Relaxed structures: Cu2ZnSiS4

The amount of Ga in Cu2ZnSiS4 was varied, by putting it in place of one Cu atom in cells of 32 and 16 atoms. In each cell the atoms and the lattice relaxed.

Ga substituting for Cu in Cu2ZnSiS4 (Pmn21), 12.5% Ga, relaxed in HSE06:
32
Lattice="-0.0672 -6.5654 6.1434 -0.0537 6.6668 6.2492 -7.3993 0.0432 6.269" pbc="T T T"
Cu -1.838 1.154 3.14
S -1.919 -1.101 3.862
Cu -2.024 -1.151 6.184
Zn -3.615 2.393 6.265
S -0.108 -2.276 6.914
S -1.769 -5.385 6.974
S -1.8 1.039 6.988
S -3.904 -2.048 7.184
S -5.588 1.421 7.199
S -0.161 4.014 7.181
Si -3.76 -2.125 9.31
Cu -1.884 1.162 9.319
Si -3.625 4.448 9.324
Zn -7.377 -2.29 9.52
Cu -5.528 1.222 9.493
S -2.004 -1.086 10.023
S -5.379 5.488 9.952
S -3.736 -4.144 10.051
S -5.452 -1.05 10.115
S -3.653 2.466 10.134
S -7.408 2.196 10.44
Ga -6.642 6.082 12.073
Cu -1.894 -0.93 12.344
Cu -5.602 -1.085 12.439
Si -7.436 -4.254 12.539
Zn -3.788 2.487 12.518
Si -7.452 2.137 12.596
S -5.668 1.137 13.224
S -3.686 -2.037 13.325
Zn -7.472 -2.253 15.547
Cu -5.583 1.22 15.548
S -7.431 2.223 16.644

Ga substituting for Cu in Cu2ZnSiS4 (Pmn21), 12.5% Ga, relaxed in PBEsol:
32
Lattice="-0.059 -6.407 6.0709 -0.0616 6.4962 6.1648 -7.3351 0.0461 6.19" pbc="T T T"
Cu -1.824 1.132 3.093
S -1.88 -1.034 3.855
Cu -2 -1.132 6.117
Zn -3.598 2.301 6.173
S -0.103 -2.175 6.826
S -1.779 -5.297 6.912
S -1.804 0.994 6.934
S -3.877 -1.968 7.057
S -5.528 1.331 7.125
S -0.16 3.994 7.084
Si -3.719 -2.076 9.189
Cu -1.849 1.123 9.202
Si -3.579 4.322 9.199
Zn -7.304 -2.184 9.408
Cu -5.477 1.205 9.363
S -3.7 -4.114 9.919
S -1.958 -1.043 9.936
S -5.339 5.36 9.865
S -5.405 -0.985 10.027
S -3.612 2.326 10.007
S -7.342 2.118 10.264
Ga -6.664 5.983 11.845
Cu -1.864 -0.955 12.212
Cu -5.564 -1.059 12.286
Si -7.37 -4.165 12.374
Si -7.389 2.095 12.432
Zn -3.753 2.408 12.353
S -3.671 -1.98 13.117
S -5.606 1.088 13.088
Zn -7.397 -2.181 15.35
Cu -5.553 1.171 15.357
S -7.366 2.157 16.374

Ga substituting for Cu in Cu2ZnSiS4 (Pmn21), 12.5% Ga, relaxed in r2SCAN:
32
Lattice="-0.0512 -6.4875 6.1131 -0.0545 6.5795 6.2096 -7.3562 0.048 6.2249" pbc="T T T"
Cu -1.831 1.146 3.119
S -1.895 -1.064 3.86
Cu -1.988 -1.136 6.148
Zn -3.604 2.348 6.22
S -0.085 -2.223 6.875
S -1.769 -5.332 6.956
S -1.798 1.016 6.966
S -3.859 -2.015 7.121
S -0.145 3.99 7.145
S -5.555 1.372 7.156
Si -3.728 -2.103 9.249
Cu -1.862 1.138 9.262
Si -3.597 4.389 9.262
Cu -5.494 1.212 9.417
Zn -7.327 -2.232 9.467
S -5.353 5.427 9.917
S -3.708 -4.131 9.991
S -1.974 -1.065 9.982
S -5.416 -1.014 10.07
S -3.627 2.396 10.067
S -7.361 2.161 10.352
Ga -6.64 6.014 11.973
Cu -1.838 -0.922 12.275
Cu -5.549 -1.072 12.356
Zn -3.761 2.44 12.433
Si -7.386 -4.203 12.457
Si -7.402 2.112 12.515
S -3.646 -2.005 13.226
S -5.62 1.106 13.16
Zn -7.415 -2.212 15.451
Cu -5.551 1.192 15.454
S -7.383 2.194 16.512

Ga substituting for Cu in Cu2ZnSiS4 (Pmn21), 12.5% Ga, relaxed in r2SCAN+D3(BJ):
32
Lattice="-0.0632 -6.4421 6.0774 -0.0578 6.5391 6.1793 -7.3174 0.0456 6.2011" pbc="T T T"
Cu -1.823 1.138 3.103
S -1.885 -1.051 3.843
Cu -1.999 -1.133 6.115
Zn -3.583 2.332 6.186
S -0.101 -2.203 6.838
S -1.774 -5.297 6.919
S -1.796 1.004 6.932
S -3.875 -1.985 7.074
S -5.515 1.357 7.129
S -0.157 3.97 7.113
Si -3.723 -2.082 9.198
Cu -1.856 1.132 9.212
Si -3.579 4.36 9.215
Zn -7.293 -2.214 9.428
Cu -5.467 1.208 9.377
S -3.7 -4.103 9.935
S -1.973 -1.054 9.929
S -5.326 5.39 9.885
S -5.399 -0.999 10.026
S -3.609 2.376 10.022
S -7.325 2.146 10.305
Ga -6.594 5.97 11.933
Cu -1.841 -0.908 12.209
Cu -5.54 -1.064 12.298
Si -7.355 -4.18 12.397
Zn -3.753 2.434 12.37
Si -7.368 2.096 12.459
S -5.591 1.097 13.1
S -3.642 -1.986 13.153
Zn -7.387 -2.192 15.377
Cu -5.535 1.18 15.382
S -7.352 2.178 16.43

Ga substituting for Cu in Cu2ZnSiS4 (Pmn21), 25% Ga, relaxed in HSE06:
16
Lattice="-0.1841 0.1235 6.215 0.1426 6.8108 0.1287 -7.2894 -0.1643 0.2211" pbc="T T T"
Zn -3.424 2.437 0.178
Si -7.199 1.986 0.42
S -1.618 0.977 0.835
S -0.27 4.059 0.999
S -3.649 4.596 1.06
S -5.309 1.348 1.162
Cu -1.823 1.138 3.161
Si -3.59 4.528 3.211
Cu -5.413 1.16 3.452
Zn -7.282 4.194 3.53
S -5.329 5.558 3.866
S -3.556 2.527 4.02
S -1.899 5.651 3.962
S -7.297 2.048 4.477
Cu -1.98 5.756 6.277
Ga -6.129 5.918 6.415

Ga substituting for Cu in Cu2ZnSiS4 (Pmn21), 25% Ga, relaxed in PBEsol:
16
Lattice="-0.1966 0.1181 6.1351 0.1458 6.6153 0.1248 -7.2102 -0.165 0.2355" pbc="T T T"
Zn -3.38 2.376 0.172
Si -7.106 1.887 0.424
S -1.633 0.916 0.856
S -0.266 3.978 0.995
S -3.66 4.519 1.003
S -5.206 1.27 1.184
Cu -1.795 1.095 3.12
Si -3.538 4.397 3.161
Cu -5.342 1.11 3.426
Zn -7.187 4.095 3.512
S -5.263 5.425 3.892
S -3.508 2.38 3.969
S -1.849 5.523 3.955
S -7.215 1.948 4.386
Cu -1.993 5.565 6.214
Ga -6.176 5.789 6.288

Ga substituting for Cu in Cu2ZnSiS4 (Pmn21), 25% Ga, relaxed in r2SCAN:
16
Lattice="-0.1922 0.1178 6.1811 0.1458 6.7142 0.1236 -7.2567 -0.1665 0.2305" pbc="T T T"
Zn -3.412 2.391 0.173
Si -7.165 1.943 0.425
S -1.628 0.946 0.85
S -0.267 4.023 0.998
S -3.641 4.548 1.032
S -5.272 1.312 1.175
Cu -1.816 1.114 3.145
Si -3.573 4.464 3.189
Cu -5.386 1.136 3.439
Zn -7.25 4.145 3.524
S -5.307 5.495 3.867
S -3.541 2.452 3.997
S -1.882 5.59 3.964
S -7.266 1.999 4.438
Cu -1.983 5.666 6.249
Ga -6.116 5.827 6.364

Ga substituting for Cu in Cu2ZnSiS4 (Pmn21), 25% Ga, relaxed in r2SCAN+D3(BJ):
16
Lattice="-0.2033 0.1231 6.1421 0.1553 6.6676 0.1296 -7.204 -0.1767 0.2438" pbc="T T T"
Zn -3.378 2.381 0.181
Si -7.098 1.902 0.438
S -1.614 0.933 0.851
S -0.256 3.992 0.994
S -3.636 4.53 1.026
S -5.206 1.277 1.18
Cu -1.804 1.107 3.128
Si -3.548 4.435 3.177
Cu -5.341 1.112 3.436
Zn -7.193 4.112 3.523
S -5.271 5.455 3.882
S -1.865 5.557 3.947
S -3.513 2.432 3.981
S -7.212 1.973 4.421
Cu -1.987 5.629 6.218
Ga -6.111 5.797 6.334
